Relaxed structures: TaSeS

In TaSeS, every Ta atom was replaced by V or Nb. Each began in the structure of TaSeS, and the atoms and the lattice relaxed within its symmetry.

TaSeS (R-3m), relaxed in rev-vdW-DF2 (VASP):
{"group": "R-3m", "cell": {"a": 3.401, "c": 74.383}, "sites": [["S", "6c", 0, 0, 0.3143], ["S", "6c", 0, 0, 0.3933], ["Se", "6c", 0, 0, 0.101], ["Se", "6c", 0, 0, 0.1867], ["Ta", "6c", 0, 0, 0.0395], ["Ta", "6c", 0, 0, 0.4572]]}

VSeS (R-3m), spin-polarized, relaxed in rev-vdW-DF2 (VASP):
{"group": "R-3m", "cell": {"a": 3.243, "c": 72.466}, "sites": [["S", "6c", 0, 0, 0.3141], ["S", "6c", 0, 0, 0.3923], ["Se", "6c", 0, 0, 0.1014], ["Se", "6c", 0, 0, 0.1876], ["V", "6c", 0, 0, 0.039], ["V", "6c", 0, 0, 0.457]]}

NbSeS (R-3m), relaxed in rev-vdW-DF2 (VASP):
{"group": "R-3m", "cell": {"a": 3.397, "c": 74.043}, "sites": [["Nb", "6c", 0, 0, 0.0394], ["Nb", "6c", 0, 0, 0.4574], ["S", "6c", 0, 0, 0.3146], ["S", "6c", 0, 0, 0.3934], ["Se", "6c", 0, 0, 0.1009], ["Se", "6c", 0, 0, 0.1863]]}

VSeS (R-3m), held on the lattice of TaSeS, spin-polarized, relaxed in rev-vdW-DF2 (VASP):
{"group": "R-3m", "cell": {"a": 3.401, "c": 74.375}, "sites": [["S", "6c", 0, 0, 0.3131], ["S", "6c", 0, 0, 0.3907], ["Se", "6c", 0, 0, 0.1028], ["Se", "6c", 0, 0, 0.1887], ["V", "6c", 0, 0, 0.0387], ["V", "6c", 0, 0, 0.4571]]}
